Relaxed structures: Nb5BGe3

One point defect at a time was put into Nb5BGe3: Ge vacancy; Nb vacancy (17-fold site). The perfect cell has 36 atoms. Its lattice was held, and the atoms relaxed.

Nb5BGe3 (P63/mcm), relaxed in r2SCAN+SOC:
{"group": "P6_3/mcm", "cell": {"a": 7.738, "c": 5.333}, "sites": [["B", "2b", 0, 0, 0], ["Ge", "6g", 0, 0.4006, 0.75], ["Nb", "4d", "1/3", "2/3", 0], ["Nb", "6g", 0, 0.2441, 0.25]]}

A neutral Ge vacancy in Nb5BGe3 (P63/mcm), 36-atom cell, relaxed in r2SCAN:
{"group": "Amm2", "cell": {"a": 10.666, "b": 13.404, "c": 7.739}, "sites": [["B", "4c", 0.1226, 0, 0.9933], ["B", "4c", 0.3785, 0, 0.0017], ["Ge", "2b", 0.5, 0, 0.6011], ["Ge", "4c", 0.243, 0, 0.402], ["Ge", "4d", 0, 0.1996, 0.1985], ["Ge", "4e", 0.5, 0.2008, 0.2003], ["Ge", "8f", 0.2479, 0.2012, 0.8006], ["Nb", "2a", 0, 0, 0.2433], ["Nb", "2b", 0.5, 0, 0.2471], ["Nb", "4c", 0.2545, 0, 0.7581], ["Nb", "4d", 0, 0.1227, 0.8754], ["Nb", "4e", 0.5, 0.1233, 0.8782], ["Nb", "8f", 0.1228, 0.1623, 0.5034], ["Nb", "8f", 0.2513, 0.1217, 0.1197], ["Nb", "8f", 0.3742, 0.1656, 0.4996]]}

A neutral Ge vacancy in Nb5BGe3 (P63/mcm), 36-atom cell, relaxed in PBEsol:
{"group": "Amm2", "cell": {"a": 10.589, "b": 13.32, "c": 7.69}, "sites": [["B", "4c", 0.1227, 0, 0.9946], ["B", "4c", 0.3782, 0, 0.0013], ["Ge", "2b", 0.5, 0, 0.6016], ["Ge", "4c", 0.2439, 0, 0.4013], ["Ge", "4d", 0, 0.1994, 0.1981], ["Ge", "4e", 0.5, 0.2005, 0.2001], ["Ge", "8f", 0.2477, 0.2009, 0.8008], ["Nb", "2a", 0, 0, 0.2444], ["Nb", "2b", 0.5, 0, 0.2474], ["Nb", "4c", 0.2538, 0, 0.7574], ["Nb", "4d", 0, 0.1226, 0.8746], ["Nb", "4e", 0.5, 0.1234, 0.8779], ["Nb", "8f", 0.1226, 0.1623, 0.5033], ["Nb", "8f", 0.2512, 0.1219, 0.1202], ["Nb", "8f", 0.3741, 0.1658, 0.4997]]}

A neutral Ge vacancy in Nb5BGe3 (P63/mcm), 36-atom cell, relaxed in r2SCAN+SOC:
{"group": "Amm2", "cell": {"a": 10.667, "b": 13.403, "c": 7.738}, "sites": [["B", "4c", 0.1226, 0, 0.9932], ["B", "4c", 0.3784, 0, 0.0016], ["Ge", "2b", 0.5, 0, 0.6011], ["Ge", "4c", 0.243, 0, 0.4019], ["Ge", "4d", 0, 0.1997, 0.1986], ["Ge", "4e", 0.5, 0.2008, 0.2003], ["Ge", "8f", 0.2478, 0.2012, 0.8006], ["Nb", "2a", 0, 0, 0.2432], ["Nb", "2b", 0.5, 0, 0.247], ["Nb", "4c", 0.2544, 0, 0.758], ["Nb", "4d", 0, 0.1228, 0.8756], ["Nb", "4e", 0.5, 0.1233, 0.8782], ["Nb", "8f", 0.1228, 0.1622, 0.5035], ["Nb", "8f", 0.2513, 0.1217, 0.1197], ["Nb", "8f", 0.3742, 0.1657, 0.4997]]}
